Relaxed structures: Cd2SeTe

In Cd2SeTe, every Cd atom was replaced by Zn, Hg or Pb. Each began in the structure of Cd2SeTe, and the atoms and the lattice relaxed within its symmetry.

Cd2SeTe (P3m1), relaxed in RPBE (VASP):
{"group": "P3m1", "cell": {"a": 4.604, "c": 7.531}, "sites": [["Cd", "1a", 0, 0, 0.9863], ["Cd", "1b", "1/3", "2/3", 0.5153], ["Se", "1b", "1/3", "2/3", 0.8774], ["Te", "1a", 0, 0, 0.373]]}

Zn2SeTe (P3m1), relaxed in RPBE (VASP):
{"group": "P3m1", "cell": {"a": 4.272, "c": 7.007}, "sites": [["Se", "1b", "1/3", "2/3", 0.8758], ["Te", "1a", 0, 0, 0.3737], ["Zn", "1a", 0, 0, 0.9863], ["Zn", "1b", "1/3", "2/3", 0.5162]]}

Hg2SeTe (P3m1), relaxed in RPBE (VASP):
{"group": "P3m1", "cell": {"a": 4.641, "c": 7.602}, "sites": [["Hg", "1a", 0, 0, 0.9888], ["Hg", "1b", "1/3", "2/3", 0.5135], ["Se", "1b", "1/3", "2/3", 0.876], ["Te", "1a", 0, 0, 0.3736]]}

Pb2SeTe (P3m1), unstable to distortion according to a learned potential, relaxed in RPBE (VASP):
{"group": "P3m1", "cell": {"a": 5.424, "c": 6.764}, "sites": [["Pb", "1a", 0, 0, 0.9458], ["Pb", "1b", "1/3", "2/3", 0.4816], ["Se", "1b", "1/3", "2/3", 0.9136], ["Te", "1a", 0, 0, 0.4109]]}

Hg2SeTe (P3m1), held on the lattice of Cd2SeTe, relaxed in RPBE (VASP):
{"group": "P3m1", "cell": {"a": 4.604, "c": 7.532}, "sites": [["Hg", "1a", 0, 0, 0.9884], ["Hg", "1b", "1/3", "2/3", 0.5137], ["Se", "1b", "1/3", "2/3", 0.8766], ["Te", "1a", 0, 0, 0.3733]]}
